Relaxed structures: Ba4ZnO

Films of Ba4ZnO were cut with (001) or (100) faces. Each has the bulk's composition, and bare surfaces. Indices refer to the conventional cell of the ordered crystal (Cmcm). The in-plane lattice was held at the bulk's, and all atoms relaxed.

Ba4ZnO (Cmcm), relaxed in PBEsol (VASP):
{"group": "Cmcm", "cell": {"a": 10.25, "b": 9.106, "c": 10.707}, "sites": [["Ba", "8f", 0, 0.2198, 0.0515], ["Ba", "8g", 0.192, 0.4732, 0.75], ["O", "4c", 0, 0.3619, 0.25], ["Zn", "4c", 0, 0.1168, 0.75]]}

The (001) surface of Ba4ZnO (Cmcm), 10.7 Å film, relaxed in r2SCAN (VASP):
12
Lattice="7.0468 0.0362 0 -0.7939 7.0021 0 0 0 22.6059" pbc="T T F"
Ba 1.298 1.462 6.538
O 2.259 2.543 8.414
Zn 5.562 6.261 8.619
Ba 4.753 2.397 8.78
Ba 1.82 5.002 8.78
Ba 1.351 1.521 10.72
Ba 4.902 5.517 11.886
Ba 4.433 2.036 13.825
Ba 1.5 4.642 13.825
Zn 0.69 0.777 13.987
O 3.994 4.496 14.192
Ba 4.954 5.577 16.068

The (001) surface of Ba4ZnO (Cmcm), 10.7 Å film, relaxed in PBEsol (VASP):
12
Lattice="6.8549 -0.0002 0 -0.8075 6.8072 0 0 0 22.6059" pbc="T T F"
Ba 1.262 1.421 6.591
O 2.192 2.468 8.457
Zn 5.379 6.055 8.666
Ba 4.663 2.337 8.855
Ba 1.772 4.905 8.855
Ba 1.312 1.477 10.741
Ba 4.735 5.33 11.865
Ba 4.275 1.902 13.751
Ba 1.385 4.47 13.751
Zn 0.668 0.752 13.94
O 3.855 4.339 14.149
Ba 4.785 5.386 16.015

The (100) surface of Ba4ZnO (Cmcm), 10.2 Å film, relaxed in r2SCAN (VASP):
24
Lattice="10.8855 0 0 0 9.4147 0 0 0 22.0611" pbc="T T F"
Ba 8.164 0.415 6.41
Ba 2.721 8.999 6.41
O 2.721 1.2 8.226
O 8.164 8.215 8.226
Ba 0.672 2.686 8.344
Ba 4.771 2.686 8.344
Ba 6.115 6.728 8.344
Ba 10.214 6.728 8.344
Zn 8.164 3.473 8.601
Zn 2.721 5.941 8.601
Ba 8.164 0.248 10.337
Ba 2.721 9.167 10.337
Ba 2.721 4.46 11.724
Ba 8.164 4.955 11.724
Zn 2.721 1.234 13.46
Zn 8.164 8.181 13.46
Ba 6.115 2.021 13.717
Ba 10.214 2.021 13.717
Ba 0.672 7.394 13.717
Ba 4.771 7.394 13.717
O 8.164 3.507 13.835
O 2.721 5.907 13.835
Ba 2.721 4.292 15.651
Ba 8.164 5.123 15.651

The (100) surface of Ba4ZnO (Cmcm), 10.2 Å film, relaxed in PBEsol (VASP):
24
Lattice="10.7078 0 0 0 9.1052 0 0 0 22.0611" pbc="T T F"
Ba 8.031 0.473 6.454
Ba 2.677 8.633 6.454
O 2.677 1.091 8.256
O 8.031 8.015 8.256
Ba 0.648 2.563 8.428
Ba 4.706 2.563 8.428
Ba 6.001 6.543 8.428
Ba 10.06 6.543 8.428
Zn 8.031 3.425 8.634
Zn 2.677 5.68 8.634
Ba 8.031 0.321 10.354
Ba 2.677 8.784 10.354
Ba 2.677 4.232 11.707
Ba 8.031 4.874 11.707
Zn 2.677 1.128 13.427
Zn 8.031 7.978 13.427
Ba 6.001 1.99 13.633
Ba 10.06 1.99 13.633
Ba 0.648 7.115 13.633
Ba 4.706 7.115 13.633
O 8.031 3.462 13.805
O 2.677 5.643 13.805
Ba 2.677 4.08 15.607
Ba 8.031 5.025 15.607
